Relaxed structures: MoSeTe

Sheets with different numbers of (001) layers were taken from layered MoSeTe, stacked as in the bulk. Indices refer to the conventional cell of the ordered crystal (P21/m). Each sheet stands free in vacuum, and its atoms and in-plane lattice relaxed.

MoSeTe (P21/m), relaxed in PBE+D3(BJ) (GPAW):
{"group": "P2_1/m", "cell": {"a": 6.284, "b": 3.279, "c": 13.096, "beta": 99.34}, "sites": [["Mo", "2e", 0.1826, 0.25, 0.0072], ["Mo", "2e", 0.3217, 0.75, 0.5062], ["Se", "2e", 0.124, 0.75, 0.1437], ["Se", "2e", 0.4694, 0.25, 0.6431], ["Te", "2e", 0.0233, 0.25, 0.3811], ["Te", "2e", 0.3945, 0.75, 0.8819]]}

A sheet of MoSeTe (P21/m), 1 layer, relaxed in PBE+D3(BJ) (GPAW):
6
Lattice="6.2866 0 0 0 3.2282 0 0 0 16.719" pbc="T T F"
Se 5.818 0.807 6.491
Te 2.745 2.421 6.779
Mo 5.152 2.421 8.275
Mo 1.134 0.807 8.444
Te 3.542 0.807 9.94
Se 0.469 2.421 10.228

A sheet of MoSeTe (P21/m), 2 layers, relaxed in PBE+D3(BJ) (GPAW):
12
Lattice="6.291 0 0 0 3.2327 0 0 0 23.1998" pbc="T T F"
Se 5.838 0.808 6.439
Te 2.76 2.424 6.73
Mo 5.172 2.424 8.22
Mo 1.153 0.808 8.393
Te 3.562 0.808 9.868
Se 0.481 2.424 10.17
Se 2.541 2.424 13.04
Te 5.607 0.808 13.331
Mo 3.201 0.808 14.818
Mo 0.93 2.424 14.985
Te 4.813 2.424 16.48
Se 1.594 0.808 16.767
